Relaxed structures from a DFT study of interstitial P in Dy2O3 (Ia-3)

They can include metastable forms and reference structures, such as a clean host or a free molecule. Learned potentials proposed many of the starting structures, and made any amorphous part.

A periodic cell (Dy64O96P, charge +4, atomic moments summing to 0.7 μB), relaxed in r2SCAN:
161
Lattice="-10.5989 -10.5989 0 -10.5989 0 -10.5989 0 -10.5989 -10.5989" pbc="T T T"
P -20.319 -20.319 -20.319
O -12.161 -12.076 -20.105
O -14.913 -14.458 -19.768
O -17.282 -16.936 -19.697
Dy -13.6 -15.926 -18.494
Dy -12.915 -10.665 -18.488
Dy -15.891 -13.242 -18.174
Dy -10.531 -7.868 -18.103
O -17.256 -14.854 -17.39
O -14.494 -11.635 -17.385
O -9.207 -9.581 -17.389
O -16.937 -19.697 -17.281
O -14.854 -17.39 -17.255
O -11.623 -12.09 -17.246
O -12.07 -9.203 -17.037
O -19.698 -17.282 -16.936
O -14.385 -14.515 -16.917
Dy -13.242 -18.174 -15.89
Dy -15.878 -15.878 -15.878
Dy -10.578 -15.884 -15.866
Dy -18.495 -13.599 -15.925
Dy -13.23 -12.911 -15.851
Dy -15.867 -10.578 -15.883
Dy -10.587 -10.594 -15.851
Dy -5.31 -10.594 -15.904
Dy -7.929 -8.282 -15.853
O -14.459 -19.769 -14.913
O -17.391 -17.256 -14.853
O -12.074 -14.512 -14.823
O -9.085 -11.945 -14.831
O -14.368 -9.211 -14.842
O -11.635 -17.385 -14.493
O -19.769 -14.913 -14.457
O -16.917 -14.385 -14.515
O -14.824 -12.073 -14.512
O -9.54 -9.082 -14.512
O -11.634 -6.783 -14.52
O -14.516 -16.917 -14.385
O -9.212 -14.843 -14.367
O -11.947 -11.625 -14.38
O -6.665 -9.537 -14.4
Dy -15.926 -18.495 -13.599
Dy -10.573 -13.224 -13.555
Dy -3.13 -10.518 -13.366
Dy -12.906 -5.292 -13.26
Dy -18.175 -15.89 -13.241
Dy -12.911 -15.851 -13.229
Dy -13.556 -10.573 -13.223
Dy -8.261 -10.579 -13.213
Dy -10.665 -18.488 -12.915
Dy -5.292 -13.26 -12.905
Dy -15.851 -13.23 -12.911
Dy -10.573 -7.919 -12.887
O -12.076 -20.105 -12.161
O -9.203 -17.037 -12.069
O -14.513 -14.824 -12.073
O -20.106 -12.161 -12.075
O -17.247 -11.622 -12.089
O -6.584 -11.625 -12.073
O -11.944 -9.507 -12.07
O -9.207 -6.293 -12.068
O -4.284 -9.059 -11.977
O -6.333 -6.761 -11.955
O -11.626 -14.381 -11.947
O -9.508 -12.071 -11.943
O -14.831 -9.085 -11.945
O -11.617 -3.564 -11.917
O -12.09 -17.246 -11.622
O -17.386 -14.494 -11.634
O -6.784 -14.52 -11.633
O -14.381 -11.947 -11.625
O -3.564 -11.917 -11.617
O -9.075 -9.195 -11.622
O -12.074 -6.584 -11.625
Dy -18.489 -12.915 -10.665
Dy -2.733 -8.238 -10.685
Dy -15.884 -15.866 -10.577
Dy -10.594 -15.851 -10.586
Dy -13.224 -13.555 -10.572
Dy -7.919 -12.888 -10.572
Dy -15.852 -10.587 -10.594
Dy -10.574 -10.573 -10.573
Dy -5.26 -10.598 -10.558
Dy -13.214 -8.261 -10.579
Dy -7.921 -7.584 -10.576
Dy -15.905 -5.309 -10.593
Dy -10.558 -5.26 -10.598
Dy -7.868 -18.103 -10.531
Dy -13.366 -3.13 -10.518
O -17.389 -9.206 -9.581
O -3.788 -6.645 -9.562
O -9.082 -14.512 -9.539
O -12.071 -11.943 -9.507
O -6.721 -9.215 -9.539
O -14.401 -6.665 -9.537
O -9.127 -3.769 -9.5
O -0.608 -9.388 -9.411
O -9.41 -0.608 -9.387
O -9.581 -17.389 -9.206
O -14.843 -14.368 -9.211
O -17.038 -12.069 -9.203
O -6.293 -12.068 -9.206
O -11.623 -9.075 -9.195
O -9.539 -6.721 -9.215
O -11.946 -14.831 -9.085
O -9.195 -11.622 -9.074
O -14.513 -9.539 -9.081
O -3.769 -9.501 -9.127
O -6.649 -6.321 -9.071
O -11.977 -4.284 -9.059
Dy -10.58 -13.213 -8.261
Dy -15.854 -7.929 -8.282
Dy -5.269 -7.918 -8.27
Dy -10.686 -2.733 -8.238
Dy -8.282 -15.854 -7.929
Dy -12.888 -10.572 -7.918
Dy -7.585 -10.576 -7.92
Dy -18.103 -10.531 -7.868
Dy -8.271 -5.269 -7.918
Dy -2.979 -5.263 -7.941
Dy -10.576 -7.921 -7.584
Dy -5.298 -2.642 -7.599
O -14.521 -11.634 -6.783
O -11.955 -6.333 -6.761
O -1.355 -6.327 -6.796
O -6.663 -4.226 -6.763
O -9.538 -14.401 -6.664
O -9.216 -9.539 -6.721
O -4.226 -6.764 -6.662
O -11.626 -12.073 -6.583
O -6.322 -9.071 -6.649
O -9.562 -3.787 -6.644
O -6.762 -11.955 -6.333
O -12.069 -9.206 -6.293
O -9.072 -6.649 -6.321
O -3.791 -3.895 -6.325
O -6.797 -1.355 -6.327
Dy -10.594 -15.904 -5.309
Dy -13.261 -12.906 -5.292
Dy -10.599 -10.558 -5.259
Dy -7.918 -8.271 -5.268
Dy -2.642 -7.599 -5.297
Dy -5.289 -5.289 -5.288
Dy -7.942 -2.979 -5.263
O -9.06 -11.977 -4.283
O -1.479 -3.927 -4.263
O -6.764 -6.662 -4.226
O -6.325 -3.791 -3.894
O -4.264 -1.479 -3.927
O -6.645 -9.562 -3.787
O -9.501 -9.127 -3.768
O -3.895 -6.325 -3.791
O -11.918 -11.617 -3.563
Dy -10.519 -13.366 -3.129
Dy -5.263 -7.941 -2.979
Dy -8.239 -10.685 -2.732
Dy -7.599 -5.298 -2.642
O -3.928 -4.263 -1.478
O -6.328 -6.796 -1.355
Dy -0.822 -0.82 -0.82
O -9.386 -9.411 -0.608

A periodic cell (Dy64O96P, charge -1), relaxed in r2SCAN:
161
Lattice="-10.5989 -10.5989 0 -10.5989 0 -10.5989 0 -10.5989 -10.5989" pbc="T T T"
O -12.09 -11.922 -20.147
O -14.803 -14.49 -19.878
O -17.254 -16.954 -19.744
Dy -13.527 -15.962 -18.625
Dy -12.907 -10.577 -18.558
Dy -15.849 -13.29 -18.26
Dy -10.585 -7.942 -18.215
O -17.237 -14.855 -17.413
O -14.512 -11.659 -17.416
O -9.247 -9.559 -17.362
O -16.997 -19.722 -17.209
O -14.858 -17.424 -17.221
O -11.644 -12.05 -17.241
O -19.672 -17.268 -16.963
O -14.362 -14.556 -16.988
O -12.089 -9.206 -16.959
Dy -13.244 -18.211 -15.893
Dy -21.157 -15.887 -15.916
Dy -15.863 -15.904 -15.918
Dy -18.504 -13.583 -15.925
Dy -13.247 -12.926 -15.922
Dy -10.634 -10.568 -15.861
Dy -5.315 -10.596 -15.87
Dy -7.969 -8.285 -15.865
O -17.389 -17.267 -14.858
O -12.093 -14.531 -14.855
O -14.413 -19.82 -14.846
O -9.111 -11.945 -14.839
O -14.351 -9.218 -14.849
O -11.638 -17.389 -14.522
O -16.927 -14.415 -14.538
O -14.857 -12.118 -14.545
O -9.589 -9.071 -14.486
O -11.655 -6.749 -14.519
O -14.519 -16.939 -14.389
O -19.794 -14.833 -14.428
O -9.223 -14.849 -14.388
O -11.982 -11.665 -14.392
O -6.69 -9.548 -14.367
Dy -15.899 -18.537 -13.586
Dy -10.599 -13.252 -13.586
Dy -18.209 -15.897 -13.266
Dy -13.626 -10.648 -13.251
Dy -12.9 -15.902 -13.248
Dy -8.318 -10.58 -13.218
Dy -2.98 -10.588 -13.242
Dy -10.58 -18.536 -12.915
Dy -15.898 -13.277 -12.917
Dy -5.323 -13.206 -12.907
Dy -10.639 -7.92 -12.879
O -11.966 -20.125 -12.108
O -9.223 -16.929 -12.099
O -14.533 -14.878 -12.093
O -17.277 -11.685 -12.114
O -6.695 -11.611 -12.076
O -12.032 -9.562 -12.074
O -9.246 -6.322 -12.092
O -11.644 -14.403 -11.971
O -9.55 -12.105 -11.961
O -20.119 -12.035 -12.009
O -15.015 -9.335 -11.995
O -4.25 -9.08 -11.973
O -6.361 -6.793 -11.966
O -11.543 -3.598 -11.993
O -13.998 -6.795 -11.928
O -17.418 -14.53 -11.652
O -12.082 -17.264 -11.646
O -6.744 -14.553 -11.642
O -14.418 -12.03 -11.626
O -3.794 -11.923 -11.621
O -9.149 -9.206 -11.622
P -12.525 -6.362 -11.225
Dy -15.689 -5.46 -10.728
Dy -7.931 -18.201 -10.607
Dy -10.586 -15.901 -10.603
Dy -13.248 -13.61 -10.594
Dy -18.565 -12.88 -10.621
Dy -7.916 -12.935 -10.603
Dy -15.981 -10.695 -10.575
Dy -10.609 -10.612 -10.583
Dy -5.292 -10.585 -10.603
Dy -2.643 -8.275 -10.608
Dy -7.973 -7.587 -10.592
Dy -5.315 -5.292 -10.595
Dy -10.475 -5.085 -10.565
Dy -13.2 -2.989 -10.618
Dy -13.466 -8.602 -10.517
O -9.096 -14.531 -9.563
O -6.81 -9.217 -9.562
O -3.805 -6.655 -9.576
O -12.101 -11.994 -9.547
O -17.441 -9.256 -9.529
O -9.041 -3.854 -9.493
O -14.495 -6.852 -9.362
O -9.542 -17.39 -9.233
O -14.861 -14.397 -9.22
O -17.008 -12.147 -9.197
O -6.319 -12.102 -9.24
O -11.668 -9.197 -9.179
O -1.038 -9.075 -9.238
O -9.542 -6.726 -9.225
O -11.959 -14.862 -9.101
O -9.212 -11.656 -9.106
O -3.926 -9.533 -9.106
O -6.678 -6.33 -9.095
O -9.228 -0.989 -9.13
O -14.636 -9.708 -9.008
O -11.886 -4.107 -8.994
Dy -10.581 -13.259 -8.296
Dy -5.301 -7.94 -8.31
Dy -15.968 -7.968 -8.229
Dy -10.576 -2.565 -8.227
Dy -8.247 -15.902 -7.985
Dy -7.589 -10.605 -7.956
Dy -2.989 -5.29 -7.954
Dy -18.235 -10.603 -7.918
Dy -12.895 -10.636 -7.903
Dy -8.287 -5.283 -7.918
Dy -10.606 -7.941 -7.65
Dy -5.305 -2.642 -7.594
O -14.538 -11.646 -6.757
O -9.205 -9.531 -6.823
O -11.951 -6.365 -6.788
O -1.352 -6.331 -6.807
O -6.686 -4.218 -6.806
O -9.513 -14.398 -6.69
O -11.622 -12.09 -6.675
O -6.322 -9.104 -6.685
O -4.251 -6.788 -6.723
O -9.55 -3.785 -6.639
O -6.748 -11.976 -6.37
O -12.084 -9.227 -6.331
O -9.089 -6.665 -6.338
O -3.798 -3.912 -6.35
O -6.798 -1.369 -6.322
Dy -13.247 -12.869 -5.308
Dy -10.564 -10.566 -5.318
Dy -5.279 -10.584 -5.31
Dy -7.904 -8.273 -5.296
Dy -2.641 -7.581 -5.326
Dy -10.594 -5.303 -5.298
Dy -5.329 -5.295 -5.343
Dy -7.956 -2.973 -5.276
O -1.421 -3.851 -4.358
O -9.04 -11.927 -4.294
O -6.763 -6.663 -4.252
O -3.92 -6.269 -3.977
O -9.523 -9.077 -3.943
O -6.346 -3.786 -3.938
O -4.243 -1.477 -3.915
O -11.953 -11.592 -3.828
O -6.612 -9.52 -3.807
Dy -10.553 -13.188 -3.045
Dy -5.168 -7.894 -2.94
Dy -2.408 -5.128 -2.835
Dy -8.245 -10.557 -2.669
Dy -7.584 -5.296 -2.641
O -3.91 -4.082 -1.595
O -6.371 -6.824 -1.403
O -9.092 -9.209 -1.067
Dy -10.598 -10.584 -0.026

A periodic cell (Dy32O48P, charge +3), relaxed in r2SCAN:
81
Lattice="0 0 -10.5989 0 10.5989 0 10.5989 0 0" pbc="T T T"
Dy 5.306 0 -10.555
Dy 7.939 2.309 -10.582
Dy 2.681 2.998 -10.558
Dy 0.004 5.253 -10.585
Dy 7.903 7.588 -10.564
Dy 5.284 5.296 -10.549
O 1.532 6.671 -9.56
O 9.106 9.254 -9.575
O 3.8 1.364 -9.511
O 6.787 3.915 -9.54
O 9.575 1.509 -9.24
O 1.08 3.822 -9.198
O 6.342 6.781 -9.186
O 4.25 9.106 -9.189
O 1.399 9.6 -9.218
O 6.686 1.032 -9.063
O 9.233 6.327 -9.095
O 3.916 4.255 -9.043
Dy 0.029 7.974 -8.627
Dy 5.301 2.64 -8.269
Dy 8.267 0.041 -7.999
Dy 2.353 5.282 -7.966
Dy 7.61 5.285 -7.935
Dy 2.962 10.598 -7.91
Dy 10.588 2.72 -7.626
Dy 5.356 7.965 -7.603
O 1.321 1.133 -6.755
O 3.917 6.353 -6.752
O 4.242 1.492 -6.66
O 6.341 3.786 -6.66
O 9.231 4.3 -6.723
O 1.04 7.176 -6.693
O 9.869 9.04 -6.68
O 6.806 9.501 -6.75
O 9.027 1.404 -6.399
O 1.474 4.05 -6.302
O 6.783 6.642 -6.323
O 3.896 9.232 -6.29
P 0.14 8.089 -5.708
Dy 5.358 0.042 -5.302
Dy 2.684 2.352 -5.302
Dy 7.895 2.997 -5.282
Dy 5.341 5.232 -5.266
Dy 10.474 0.357 -5.195
Dy 2.963 7.571 -5.246
Dy 10.508 5.215 -5.133
Dy 7.835 8.185 -5.148
O 1.203 9.083 -5.024
O 6.826 1.361 -4.218
O 3.8 3.931 -4.22
O 8.866 6.518 -4.03
O 1.113 1.494 -3.863
O 9.559 3.713 -3.899
O 4.374 6.754 -3.863
O 6.323 9.098 -3.889
O 3.935 1.032 -3.82
O 6.646 4.189 -3.765
O 1.396 6.451 -3.825
O 9.241 9.543 -3.841
Dy 5.284 2.621 -2.945
Dy 10.466 7.854 -2.89
Dy 7.604 0 -2.608
Dy 3.003 5.298 -2.612
Dy 2.375 0.102 -2.534
Dy 8.171 5.194 -2.514
Dy 0.014 2.674 -2.25
Dy 5.334 7.946 -2.238
O 9.242 1.049 -1.52
O 1.384 4.269 -1.483
O 1.086 9.135 -1.53
O 3.953 9.584 -1.472
O 6.651 6.331 -1.411
O 6.347 1.48 -1.342
O 4.252 3.807 -1.34
O 9.541 6.776 -1.284
O 1.547 1.389 -1.022
O 9.146 3.881 -0.979
O 3.814 6.679 -1.026
O 6.806 9.223 -1.004
Dy 10.592 0.055 -0.036
Dy 2.703 8.316 -0.032

A periodic cell (Dy32O48P, charge +5), relaxed in HSE06:
81
Lattice="0 0 -10.5989 0 10.5989 0 10.5989 0 0" pbc="T T T"
O 3.88 1.374 -9.578
O 6.747 3.942 -9.583
O 1.456 6.74 -9.535
O 9.091 9.184 -9.482
O 6.785 1.12 -9.168
O 0.949 3.815 -9.249
O 6.293 6.784 -9.221
O 4.278 9.096 -9.237
O 3.862 4.24 -9.104
O 9.166 6.233 -9.145
O 1.322 9.737 -8.878
O 10.228 0.952 -8.838
Dy 5.294 2.718 -8.315
Dy 10.513 7.666 -8.34
P 0.45 0.001 -7.951
Dy 2.305 5.3 -7.95
Dy 7.521 5.3 -7.95
Dy 3.336 0 -7.95
Dy 8.109 0.001 -7.95
Dy 10.512 2.933 -7.56
Dy 5.292 7.882 -7.585
O 10.23 9.649 -7.063
O 1.322 0.864 -7.025
O 9.166 4.366 -6.755
O 3.862 6.358 -6.795
O 4.278 1.504 -6.663
O 6.293 3.816 -6.678
O 6.785 9.479 -6.732
O 0.949 6.785 -6.65
O 9.091 1.415 -6.417
O 1.456 3.859 -6.366
O 6.747 6.657 -6.317
O 3.88 9.227 -6.322
Dy 2.726 2.365 -5.258
Dy 7.882 3.023 -5.293
Dy 5.24 5.304 -5.293
Dy 2.612 7.652 -5.298
Dy 5.308 0.014 -5.236
Dy 10.585 5.293 -5.213
Dy 7.767 8.181 -5.135
Dy 10.467 0.166 -5.004
O 6.803 1.37 -4.251
O 3.754 3.93 -4.259
O 1.414 9.312 -4.266
O 9.088 6.667 -4.246
O 1.084 1.577 -3.946
O 9.517 3.769 -3.921
O 4.208 6.811 -3.933
O 6.292 9.082 -3.89
O 3.932 1.053 -3.808
O 6.626 4.274 -3.806
O 1.359 6.372 -3.797
O 9.155 9.536 -3.837
Dy 5.265 2.693 -2.996
Dy 10.589 7.91 -3.005
Dy 2.354 0 -2.651
Dy 7.54 0 -2.651
Dy 2.957 5.299 -2.651
Dy 8.243 5.3 -2.651
Dy 10.59 2.69 -2.295
Dy 5.266 7.906 -2.304
O 9.155 1.063 -1.465
O 1.359 4.229 -1.505
O 6.626 6.325 -1.494
O 3.932 9.546 -1.493
O 6.293 1.519 -1.41
O 4.208 3.788 -1.368
O 9.517 6.829 -1.38
O 1.084 9.022 -1.355
O 9.087 3.932 -1.056
O 1.414 1.286 -1.034
O 3.753 6.669 -1.043
O 6.803 9.23 -1.049
Dy 10.466 10.433 -0.297
Dy 7.769 2.416 -0.164
Dy 10.586 5.305 -0.088
Dy 5.308 10.586 -0.065
Dy 2.612 2.948 -0.004
Dy 5.239 5.296 -0.007
Dy 7.882 7.577 -0.009
Dy 2.727 8.234 -0.043

A periodic cell (Dy32O48P, charge +4, net moment 1 μB), relaxed in HSE06:
81
Lattice="0 0 -10.5989 0 10.5989 0 10.5989 0 0" pbc="T T T"
Dy 5.292 5.298 -10.595
Dy 5.379 10.593 -10.571
Dy 2.74 3.087 -10.53
Dy 7.843 7.487 -10.511
P 0.886 0.884 -9.721
O 3.859 1.381 -9.585
O 6.808 3.948 -9.567
O 1.486 6.833 -9.503
O 9.045 9.145 -9.486
O 10.012 1.228 -9.409
O 1.198 10.01 -9.376
O 1.02 3.859 -9.223
O 6.276 6.758 -9.178
O 4.203 9.143 -9.203
O 6.834 1.101 -9.119
O 3.921 4.264 -9.091
O 9.239 6.327 -9.055
Dy 5.357 2.676 -8.288
Dy 10.526 7.898 -8.231
Dy 3.088 0.074 -7.865
Dy 7.598 5.292 -7.909
Dy 2.317 5.356 -7.929
Dy 8.292 10.547 -7.875
Dy 5.29 7.949 -7.587
Dy 0.075 2.739 -7.517
O 9.246 4.261 -6.793
O 3.937 6.35 -6.787
O 6.695 9.56 -6.8
O 1.382 1.02 -6.746
O 4.264 1.513 -6.684
O 6.351 3.817 -6.668
O 1.038 6.807 -6.656
O 9.58 9.113 -6.578
O 9.144 1.401 -6.403
O 1.514 3.92 -6.341
O 6.814 6.698 -6.32
O 3.813 9.245 -6.343
Dy 5.298 0.009 -5.313
Dy 7.949 3.018 -5.315
Dy 0.01 5.291 -5.307
Dy 5.313 5.312 -5.292
Dy 2.696 7.597 -5.312
Dy 7.942 8.271 -5.26
Dy 10.595 0.033 -5.226
Dy 2.676 2.316 -5.248
O 6.758 1.427 -4.33
O 3.818 3.937 -4.254
O 9.13 6.669 -4.254
O 1.55 9.238 -4.277
O 9.56 3.805 -3.91
O 4.285 6.814 -3.906
O 6.351 9.129 -3.936
O 3.948 1.038 -3.797
O 1.102 1.485 -3.772
O 6.699 4.284 -3.791
O 1.427 6.274 -3.847
O 9.295 9.593 -3.558
Dy 0.094 7.843 -3.118
Dy 5.293 2.695 -3.007
Dy 7.487 0.094 -2.762
Dy 3.018 5.289 -2.656
Dy 8.271 5.345 -2.663
Dy 2.374 10.525 -2.706
Dy 10.548 2.73 -2.313
Dy 5.345 7.941 -2.334
O 9.146 1.119 -1.561
O 1.402 4.202 -1.461
O 6.67 6.35 -1.475
O 1.119 9.044 -1.459
O 4.027 9.579 -1.492
O 6.328 1.55 -1.366
O 4.262 3.812 -1.359
O 9.594 7.047 -1.31
O 9.113 4.027 -1.026
O 3.805 6.694 -1.045
O 7.049 9.295 -1.011
Dy 9.788 9.788 -0.816
O 1.231 1.196 -0.595
Dy 7.898 2.373 -0.08
Dy 2.73 8.291 -0.057
Dy 0.034 5.378 -0.011

A periodic cell (Dy32O48P, charge +3), relaxed in HSE06:
81
Lattice="0 0 -10.5989 0 10.5989 0 10.5989 0 0" pbc="T T T"
Dy 5.289 5.291 -10.596
Dy 7.856 7.504 -10.56
Dy 5.38 10.592 -10.571
Dy 2.712 3.065 -10.484
P 0.966 0.965 -9.639
O 3.943 1.403 -9.588
O 6.82 3.948 -9.571
O 9.983 1.196 -9.456
O 1.486 6.843 -9.503
O 9.002 9.131 -9.491
O 1.148 9.982 -9.408
O 1.017 3.942 -9.202
O 6.285 6.771 -9.198
O 4.188 9.154 -9.201
O 6.844 1.101 -9.119
O 3.924 4.266 -9.073
O 9.241 6.344 -9.069
Dy 5.374 2.677 -8.29
Dy 10.53 7.916 -8.244
Dy 3.066 0.121 -7.894
Dy 7.612 5.304 -7.919
Dy 2.314 5.373 -7.928
Dy 8.3 10.555 -7.887
Dy 5.287 7.962 -7.598
Dy 0.121 2.711 -7.539
O 9.259 4.248 -6.81
O 3.939 6.367 -6.78
O 6.692 9.57 -6.806
O 1.404 1.016 -6.662
O 4.267 1.531 -6.681
O 6.368 3.825 -6.666
O 1.034 6.819 -6.656
O 9.583 9.119 -6.6
O 9.155 1.404 -6.417
O 3.794 9.258 -6.356
O 1.532 3.923 -6.338
O 6.807 6.698 -6.336
Dy 5.291 0.008 -5.316
Dy 7.962 3.006 -5.318
Dy 0.009 5.288 -5.314
Dy 5.316 5.315 -5.289
Dy 2.686 7.611 -5.301
Dy 7.944 8.279 -5.277
Dy 10.593 0.033 -5.225
Dy 2.678 2.314 -5.231
O 6.772 1.406 -4.321
O 9.108 6.652 -4.276
O 1.536 9.24 -4.261
O 3.826 3.938 -4.237
O 6.329 9.108 -3.953
O 9.571 3.798 -3.913
O 4.269 6.806 -3.906
O 3.949 1.033 -3.786
O 1.102 1.485 -3.761
O 6.699 4.268 -3.798
O 1.407 6.283 -3.834
O 9.255 9.564 -3.658
Dy 0.046 7.855 -3.101
Dy 5.304 2.685 -2.993
Dy 7.504 0.045 -2.749
Dy 8.28 5.327 -2.661
Dy 2.361 10.529 -2.689
Dy 3.007 5.287 -2.643
Dy 10.556 2.717 -2.305
Dy 5.328 7.943 -2.326
O 9.132 1.113 -1.603
O 6.653 6.328 -1.497
O 1.113 9.002 -1.473
O 4.005 9.582 -1.485
O 6.344 1.536 -1.364
O 1.404 4.187 -1.45
O 4.249 3.794 -1.346
O 9.565 6.947 -1.35
O 9.12 4.004 -1.022
O 3.799 6.691 -1.034
O 6.947 9.254 -1.04
O 1.198 1.148 -0.621
Dy 9.981 9.981 -0.623
Dy 7.917 2.36 -0.075
Dy 0.034 5.379 -0.013
Dy 2.718 8.3 -0.05

A periodic cell (Dy32O48P, charge +2, net moment 1 μB), relaxed in HSE06:
81
Lattice="0 0 -10.5989 0 10.5989 0 10.5989 0 0" pbc="T T T"
O 3.899 1.406 -9.619
O 6.786 3.943 -9.573
O 1.44 6.791 -9.491
O 9.167 9.195 -9.521
O 9.53 1.549 -9.3
O 1.03 3.867 -9.256
O 4.297 9.075 -9.265
O 6.327 6.795 -9.224
O 6.679 1.035 -9.103
O 3.907 4.266 -9.103
O 9.188 6.27 -9.1
O 1.448 9.892 -9.036
Dy 5.336 2.701 -8.323
Dy 10.428 7.766 -8.183
Dy 3.434 0.025 -7.975
Dy 2.294 5.311 -7.946
Dy 7.544 5.299 -7.941
Dy 8.277 10.575 -7.93
P 0.674 10.492 -7.776
Dy 10.466 2.832 -7.695
Dy 5.303 7.904 -7.586
O 1.502 1.163 -7.29
O 9.177 4.323 -6.775
O 3.894 6.341 -6.785
O 6.616 9.564 -6.795
O 6.332 3.799 -6.67
O 4.305 1.539 -6.648
O 1.018 6.755 -6.633
O 9.358 8.938 -6.568
O 9.176 1.373 -6.358
O 1.445 3.879 -6.376
O 6.74 6.642 -6.33
O 3.828 9.223 -6.313
Dy 2.667 2.343 -5.296
Dy 7.928 2.987 -5.294
Dy 5.257 5.278 -5.297
Dy 2.625 7.62 -5.294
Dy 10.591 5.28 -5.249
Dy 7.846 8.193 -5.226
Dy 5.317 10.593 -5.243
Dy 10.422 10.487 -5.125
O 6.804 1.369 -4.256
O 3.748 3.91 -4.264
O 9.087 6.638 -4.212
O 1.442 9.221 -4.23
O 1.018 1.471 -4.031
O 9.521 3.785 -3.93
O 4.239 6.791 -3.924
O 6.296 9.116 -3.887
O 3.904 1.062 -3.8
O 6.639 4.245 -3.806
O 1.364 6.336 -3.783
O 9.18 9.493 -3.711
Dy 5.279 2.657 -2.984
Dy 10.591 7.891 -2.946
Dy 2.307 10.597 -2.661
Dy 7.564 0.004 -2.647
Dy 2.982 5.298 -2.65
Dy 8.25 5.28 -2.637
Dy 0.007 2.676 -2.349
Dy 5.28 7.935 -2.308
O 9.204 1.075 -1.571
O 1.37 4.256 -1.511
O 6.643 6.344 -1.489
O 3.922 9.552 -1.51
O 6.342 1.51 -1.391
O 4.237 3.806 -1.372
O 9.517 6.796 -1.353
O 1.038 9.089 -1.32
O 1.466 1.362 -1.075
O 9.124 3.933 -1.054
O 3.755 6.68 -1.028
O 6.818 9.223 -1.042
Dy 10.472 0.027 -0.155
Dy 5.346 0.011 -0.065
Dy 7.928 2.349 -0.029
Dy 2.635 2.982 -0.004
Dy 0.011 5.323 -0.045
Dy 5.272 5.304 -0.003
Dy 7.922 7.599 -0.001
Dy 2.677 8.273 -0.029

A periodic cell (Dy32O48P, charge +1), relaxed in HSE06:
81
Lattice="0 0 -10.5989 0 10.5989 0 10.5989 0 0" pbc="T T T"
Dy 2.635 2.972 -10.589
Dy 5.252 5.315 -10.59
Dy 7.921 7.598 -10.597
O 3.888 1.389 -9.599
O 6.764 3.951 -9.573
O 9.136 9.194 -9.557
O 1.445 6.781 -9.501
O 9.448 1.634 -9.331
O 1.026 3.862 -9.255
O 6.334 6.786 -9.218
O 4.309 9.056 -9.249
O 6.676 1.032 -9.104
O 3.901 4.258 -9.095
O 9.199 6.289 -9.088
O 1.497 9.915 -9.149
Dy 5.328 2.675 -8.318
Dy 10.459 7.814 -8.196
Dy 2.282 5.304 -7.944
Dy 7.558 5.287 -7.941
Dy 3.389 10.578 -7.93
Dy 8.328 10.592 -7.939
P 0.751 10.442 -7.752
Dy 10.474 2.764 -7.702
Dy 5.326 7.906 -7.576
O 1.539 1.243 -7.322
O 9.183 4.3 -6.778
O 3.893 6.34 -6.793
O 6.648 9.565 -6.794
O 6.327 3.796 -6.67
O 4.326 1.519 -6.64
O 1.007 6.745 -6.643
O 9.361 8.931 -6.584
O 1.451 3.893 -6.363
O 9.147 1.376 -6.322
O 6.751 6.63 -6.324
O 3.89 9.199 -6.277
Dy 2.66 2.325 -5.323
Dy 7.929 2.986 -5.292
Dy 5.248 5.275 -5.3
Dy 10.587 5.274 -5.262
Dy 2.611 7.632 -5.312
Dy 7.859 8.201 -5.232
Dy 10.465 10.464 -5.175
Dy 5.345 10.595 -5.245
O 3.741 3.904 -4.268
O 6.808 1.375 -4.233
O 9.087 6.64 -4.212
O 1.458 9.21 -4.199
O 1.017 1.467 -4.04
O 9.514 3.791 -3.928
O 4.229 6.792 -3.93
O 6.31 9.108 -3.881
O 3.901 1.054 -3.808
O 6.626 4.248 -3.8
O 1.358 6.339 -3.788
O 9.195 9.498 -3.739
Dy 5.266 2.648 -2.987
Dy 10.59 7.903 -2.939
Dy 2.296 0.005 -2.651
Dy 2.972 5.298 -2.652
Dy 8.244 5.289 -2.643
Dy 7.582 10.596 -2.637
Dy 10.597 2.67 -2.351
Dy 5.267 7.939 -2.307
O 9.205 1.079 -1.564
O 1.364 4.258 -1.507
O 6.627 6.34 -1.491
O 3.912 9.557 -1.502
O 6.313 1.485 -1.4
O 4.234 3.806 -1.368
O 9.512 6.793 -1.353
O 1.013 9.111 -1.318
O 1.464 1.384 -1.082
O 9.113 3.945 -1.067
O 3.74 6.687 -1.031
O 6.805 9.213 -1.046
Dy 10.488 0.067 -0.07
Dy 7.892 2.369 -0.053
Dy 5.34 0 -0.035
Dy 0.003 5.317 -0.035
Dy 2.655 8.303 -0.016
